Crystal record: Ag2Li3Cl4Br (R3m)

This crystal was derived from Ag2Cu3Cl4Br (R3m; itself made from CuCl by substitution) by replacing Cu by Li.

We optimised the atoms and lattice with plane-wave PBE in VASP, keeping the symmetry. For comparison we relaxed it with the machine-learned potential MACE-MPA-0.

Computing times, on virtual CPUs of a shared server
Method | k-points | One run
PBE (VASP) | 7×7×7 | 3.4 min on 2 CPUs
MACE-MPA-0 | n/a | 1 s on 1 CPU
One run is the wall time to compute the 10-atom cell from scratch, at fixed geometry with those k-points, plus any analysis of its bands, orbitals and charges, which differs between methods.

The formation energy's elemental references include the Br2 molecule.

Property | PBE | MACE-MPA-0
Band gap (eV) | 1.88 | n/a
Formation energy (eV/atom) | −1.280 | −1.348
Volume per atom (Å³) | 24.24 | 24.90
Bulk modulus (GPa) | n/a | 23
Harmonic-mean electron mass (m_e) | 0.535 | n/a
Harmonic-mean hole mass (m_e) | 1.59 | n/a

In PBE the gap is direct; the valence edge is mainly Ag d and Br p.

At 0 K, MACE-MPA-0 finds no imaginary vibration in a supercell of 40 atoms.

Trigonal, R3m (No. 160, hexagonal axes), with a = 4.057 Å, c = 51.012 Å
Cl 3a (0, 0, 0.9538), 3a (0, 0, 0.5596), 3a (0, 0, 0.7414), 3a (0, 0, 0.3480)
Li 3a (0, 0, 0.0001), 3a (0, 0, 0.6061), 3a (0, 0, 0.3944)
Br 3a (0, 0, 0.1514)
Ag 3a (0, 0, 0.2038), 3a (0, 0, 0.7913)

Li has 4 Cl at 2.36 to 2.46 Å.